Relaxed structures: Co4PdAl5

Films of Co4PdAl5 with (110) faces were cut to different thicknesses. Each has the bulk's composition, and bare surfaces. Indices refer to the conventional cell of the ordered crystal (P4/mmm). The in-plane lattice was held at the bulk's, and all atoms relaxed.

The (110) surface of Co4PdAl5 (P4/mmm), 4.0 Å film, relaxed in PBEsol:
20
Lattice="15.0031 0 0 0 3.9706 0 0 0 14.9856" pbc="T T F"
Al 1.686 0 6.445
Al 4.58 0 6.433
Al 7.502 0 6.429
Al 10.423 0 6.433
Al 13.317 0 6.445
Pd 0 1.985 6.46
Co 3.113 1.985 6.567
Co 6.036 1.985 6.59
Co 8.967 1.985 6.59
Co 11.891 1.985 6.567
Co 3.113 0 8.419
Co 6.036 0 8.395
Co 8.967 0 8.395
Co 11.891 0 8.419
Pd 0 0 8.526
Al 1.686 1.985 8.541
Al 13.317 1.985 8.541
Al 4.58 1.985 8.552
Al 7.502 1.985 8.556
Al 10.423 1.985 8.552

The (110) surface of Co4PdAl5 (P4/mmm), 4.0 Å film, relaxed in r2SCAN:
20
Lattice="15.0158 0 0 0 3.9748 0 0 0 14.9856" pbc="T T F"
Pd 0 1.987 6.43
Al 1.688 0 6.48
Al 4.582 0 6.485
Al 7.508 0 6.485
Al 10.433 0 6.485
Al 13.328 0 6.48
Co 3.111 1.987 6.531
Co 6.041 1.987 6.546
Co 8.975 1.987 6.546
Co 11.905 1.987 6.531
Co 6.041 0 8.44
Co 8.975 0 8.44
Co 3.111 0 8.455
Co 11.905 0 8.455
Al 1.688 1.987 8.506
Al 4.582 1.987 8.5
Al 7.508 1.987 8.501
Al 10.433 1.987 8.5
Al 13.328 1.987 8.506
Pd 0 0 8.556

The (110) surface of Co4PdAl5 (P4/mmm), 6.0 Å film, spin-polarized, relaxed in PBEsol:
30
Lattice="15.0031 0 0 0 3.9706 0 0 0 16.9712" pbc="T T F"
Al 1.728 0 6.402
Al 4.606 0 6.435
Al 7.502 0 6.435
Al 10.397 0 6.435
Al 13.275 0 6.402
Pd 0 1.985 6.479
Co 3.147 1.985 6.574
Co 6.05 1.985 6.583
Co 8.953 1.985 6.583
Co 11.856 1.985 6.574
Pd 0 0 8.486
Co 3.128 0 8.486
Co 6.052 0 8.486
Co 8.951 0 8.486
Co 11.875 0 8.486
Al 1.698 1.985 8.486
Al 4.596 1.985 8.486
Al 7.502 1.985 8.486
Al 10.407 1.985 8.486
Al 13.305 1.985 8.486
Co 3.147 1.985 10.397
Co 6.05 1.985 10.388
Co 8.953 1.985 10.388
Co 11.856 1.985 10.397
Al 4.606 0 10.537
Al 7.502 0 10.536
Al 10.397 0 10.537
Pd 0 1.985 10.492
Al 1.728 0 10.57
Al 13.275 0 10.57

The (110) surface of Co4PdAl5 (P4/mmm), 6.0 Å film, spin-polarized, relaxed in r2SCAN (doubtful):
30
Lattice="15.0158 0 0 0 3.9748 0 0 0 16.9712" pbc="T T F"
Al 1.692 0 6.408
Al 13.324 0 6.408
Pd 0 1.987 6.449
Al 4.585 0 6.481
Al 7.508 0 6.49
Al 10.431 0 6.481
Co 3.122 1.987 6.515
Co 6.039 1.987 6.527
Co 8.976 1.987 6.527
Co 11.894 1.987 6.515
Pd 0 0 8.486
Co 3.106 0 8.486
Co 6.045 0 8.486
Co 8.971 0 8.486
Co 11.91 0 8.486
Al 1.705 1.987 8.486
Al 4.583 1.987 8.486
Al 7.508 1.987 8.486
Al 10.433 1.987 8.486
Al 13.311 1.987 8.486
Co 6.039 1.987 10.444
Co 8.976 1.987 10.444
Al 4.585 0 10.49
Al 7.508 0 10.481
Al 10.431 0 10.49
Pd 0 1.987 10.522
Co 3.122 1.987 10.456
Co 11.894 1.987 10.456
Al 1.692 0 10.563
Al 13.324 0 10.563

The (110) surface of Co4PdAl5 (P4/mmm), 7.9 Å film, relaxed in PBEsol:
40
Lattice="15.0031 0 0 0 3.9706 0 0 0 18.9568" pbc="T T F"
Al 1.76 0 6.378
Al 4.622 0 6.41
Al 7.502 0 6.415
Al 10.382 0 6.41
Al 13.243 0 6.378
Pd 0 1.985 6.471
Co 3.177 1.985 6.575
Co 6.056 1.985 6.59
Co 8.947 1.985 6.59
Co 11.826 1.985 6.575
Al 1.722 1.985 8.449
Al 13.281 1.985 8.449
Pd 0 0 8.49
Co 3.147 0 8.508
Co 6.059 0 8.501
Co 8.944 0 8.501
Co 11.857 0 8.508
Al 4.609 1.985 8.49
Al 7.502 1.985 8.49
Al 10.394 1.985 8.49
Co 3.147 1.985 10.449
Co 11.857 1.985 10.449
Al 1.722 0 10.508
Al 4.609 0 10.466
Al 7.502 0 10.467
Al 10.394 0 10.466
Al 13.281 0 10.508
Pd 0 1.985 10.467
Co 6.059 1.985 10.456
Co 8.944 1.985 10.456
Co 3.177 0 12.382
Co 6.056 0 12.366
Co 8.947 0 12.366
Co 11.826 0 12.382
Pd 0 0 12.485
Al 4.622 1.985 12.547
Al 7.502 1.985 12.542
Al 10.382 1.985 12.547
Al 1.76 1.985 12.579
Al 13.243 1.985 12.579

The (110) surface of Co4PdAl5 (P4/mmm), 7.9 Å film, relaxed in r2SCAN:
40
Lattice="15.0158 0 0 0 3.9748 0 0 0 18.9568" pbc="T T F"
Al 1.771 0 6.385
Al 4.626 0 6.42
Al 7.508 0 6.429
Al 10.39 0 6.42
Al 13.245 0 6.385
Pd 0 1.987 6.452
Co 3.182 1.987 6.566
Co 6.061 1.987 6.584
Co 8.955 1.987 6.584
Co 11.834 1.987 6.566
Al 1.728 1.987 8.445
Al 13.288 1.987 8.445
Pd 0 0 8.485
Co 3.157 0 8.507
Co 6.064 0 8.504
Co 8.952 0 8.504
Co 11.859 0 8.507
Al 4.615 1.987 8.484
Al 7.508 1.987 8.483
Al 10.401 1.987 8.484
Co 3.157 1.987 10.45
Co 11.859 1.987 10.45
Al 1.728 0 10.512
Al 4.615 0 10.473
Al 7.508 0 10.474
Al 10.401 0 10.473
Al 13.288 0 10.512
Pd 0 1.987 10.472
Co 6.064 1.987 10.453
Co 8.952 1.987 10.453
Co 3.182 0 12.391
Co 6.061 0 12.373
Co 8.955 0 12.373
Co 11.834 0 12.391
Pd 0 0 12.505
Al 4.626 1.987 12.536
Al 7.508 1.987 12.528
Al 10.39 1.987 12.536
Al 1.771 1.987 12.572
Al 13.245 1.987 12.572
